Relaxed structures: PbCd3S4

In PbCd3S4, every Cd atom was replaced by Mg or Zn. Each began in the structure of PbCd3S4, and the atoms and the lattice relaxed within its symmetry.

PbMg3S4 (R3m), unstable to distortion according to a learned potential, relaxed in PBE (VASP):
{"group": "R3m", "cell": {"a": 4.087, "c": 42.762}, "sites": [["Mg", "3a", 0, 0, 0.2579], ["Mg", "3a", 0, 0, 0.7421], ["Mg", "3a", 0, 0, 0], ["Pb", "3a", 0, 0, 0.4987], ["S", "3a", 0, 0, 0.1994], ["S", "3a", 0, 0, 0.4268], ["S", "3a", 0, 0, 0.6837], ["S", "3a", 0, 0, 0.9414]]}

PbZn3S4 (R3m), unstable to distortion according to a learned potential, relaxed in PBE (VASP):
{"group": "R3m", "cell": {"a": 3.915, "c": 42.107}, "sites": [["Pb", "3a", 0, 0, 0.5013], ["S", "3a", 0, 0, 0.0577], ["S", "3a", 0, 0, 0.3171], ["S", "3a", 0, 0, 0.5758], ["S", "3a", 0, 0, 0.7979], ["Zn", "3a", 0, 0, 0.0001], ["Zn", "3a", 0, 0, 0.2596], ["Zn", "3a", 0, 0, 0.7404]]}

PbZn3S4 (R3m), held on the lattice of PbCd3S4, relaxed in PBE (VASP):
{"group": "R3m", "cell": {"a": 4.234, "c": 43.789}, "sites": [["Pb", "3a", 0, 0, 0.4971], ["S", "3a", 0, 0, 0.0582], ["S", "3a", 0, 0, 0.3184], ["S", "3a", 0, 0, 0.5781], ["S", "3a", 0, 0, 0.7979], ["Zn", "3a", 0, 0, 0.0001], ["Zn", "3a", 0, 0, 0.2606], ["Zn", "3a", 0, 0, 0.7395]]}
